HfZr4Nb2N7 (C2/m)

The starting structure is that of ZrN (Fm-3m), with 2/7 of the Zr replaced by Nb and 1/7 of the Zr replaced by Hf in one ordered arrangement.

Structure relaxed by PBE in the program VASP. Relaxed separately: the machine-learned potential PET-MAD-S 1.6.

Computing times, on virtual CPUs of a shared server
Method | k-points | One run
PBE (VASP) | 10×10×3 | 3.4 min on 8 CPUs
TPSS (VASP) | 10×10×3 | 3.4 min on 16 CPUs
PET-MAD-S 1.6 | n/a | under 1 s on 1 CPU
One run is the wall time to compute the 14-atom cell from scratch, at fixed geometry with those k-points, plus any analysis of its bands, orbitals and charges, which differs between methods.

The density of states is a broadened average over interpolated bands, and can be 20% or more from the value at the Fermi level itself. The k-mesh alone can make changes of about 3% in the density of states, so its trend here is hardly resolved.

Formation energy (eV/atom): PBE gives −1.556, PET-MAD-S 1.6 gives −1.728
Volume per atom (Å³): PBE gives 11.68, PET-MAD-S 1.6 gives 11.72
Bulk modulus (GPa): PET-MAD-S 1.6 gives 223
Density of states within 0.4 eV of E_F (states/eV per atom): PBE gives 0.34

It has no band gap in PBE, and the states at the Fermi level are mainly Nb d and Zr d.

At 0 K, PET-MAD-S 1.6 finds it unstable, with imaginary vibration in a supercell of 56 atoms (down to 150i cm⁻¹).

data_HfZr4Nb2N7
_symmetry_space_group_name_H-M 'C2/m'
_symmetry_Int_Tables_number 12
_cell_length_a 10.607
_cell_length_b 3.204
_cell_length_c 9.663
_cell_angle_alpha 90
_cell_angle_beta 95.4
_cell_angle_gamma 90
loop_
_atom_site_label
_atom_site_fract_x
_atom_site_fract_y
_atom_site_fract_z
N1 0 0 0
N2 0.2851 0 0.1398
N3 0.57 0 0.2879
N4 0.1386 0 0.5675
Zr1 0.2196 0 0.3535
Zr2 0.6404 0 0.0706
Nb1 0.0746 0 0.7855
Hf1 0 0.5 0.5